Relaxed structures: SnS2

Shear strain was applied to SnS2 between [11-20] and [1-100]. The strain is the decrease of the right angle between them, in hundredths of a radian. Only the atoms relaxed in the strained cells.

SnS2 (P-3m1), +1.5% shear strain between [11-20] and [1-100], relaxed in PBE+D3(BJ) (VASP):
{"group": "P-1", "cell": {"a": 3.643, "b": 3.667, "c": 5.799, "alpha": 90.0, "beta": 90.0, "gamma": 119.35}, "sites": [["S", "2i", 0.3334, 0.6662, 0.7451], ["Sn", "1a", 0, 0, 0]]}

SnS2 (P-3m1), +1.5% shear strain between [11-20] and [1-100], relaxed in LDA (CP2K):
{"group": "P-1", "cell": {"a": 3.612, "b": 3.636, "c": 5.612, "alpha": 90.0, "beta": 90.0, "gamma": 119.35}, "sites": [["S", "2i", 0.3334, 0.6663, 0.7398], ["Sn", "1a", 0, 0, 0]]}

SnS2 (P-3m1), +3% shear strain between [11-20] and [1-100], relaxed in PBE+D3(BJ) (VASP):
{"group": "P-1", "cell": {"a": 3.62, "b": 3.668, "c": 5.799, "alpha": 90.0, "beta": 90.0, "gamma": 118.71}, "sites": [["S", "2i", 0.3335, 0.6658, 0.7451], ["Sn", "1a", 0, 0, 0]]}

SnS2 (P-3m1), +3% shear strain between [11-20] and [1-100], relaxed in LDA (CP2K):
{"group": "P-1", "cell": {"a": 3.589, "b": 3.636, "c": 5.612, "alpha": 90.0, "beta": 90.0, "gamma": 118.71}, "sites": [["S", "2i", 0.3335, 0.6659, 0.7398], ["Sn", "1a", 0, 0, 0]]}

SnS2 (P-3m1), +4.5% shear strain between [11-20] and [1-100], relaxed in PBE+D3(BJ) (VASP):
{"group": "P-1", "cell": {"a": 3.596, "b": 3.668, "c": 5.799, "alpha": 90.0, "beta": 90.0, "gamma": 118.05}, "sites": [["S", "2i", 0.3337, 0.6655, 0.745], ["Sn", "1a", 0, 0, 0]]}

SnS2 (P-3m1), +4.5% shear strain between [11-20] and [1-100], relaxed in LDA (CP2K):
{"group": "P-1", "cell": {"a": 3.565, "b": 3.637, "c": 5.612, "alpha": 90.0, "beta": 90.0, "gamma": 118.05}, "sites": [["S", "2i", 0.3337, 0.6656, 0.7397], ["Sn", "1a", 0, 0, 0]]}
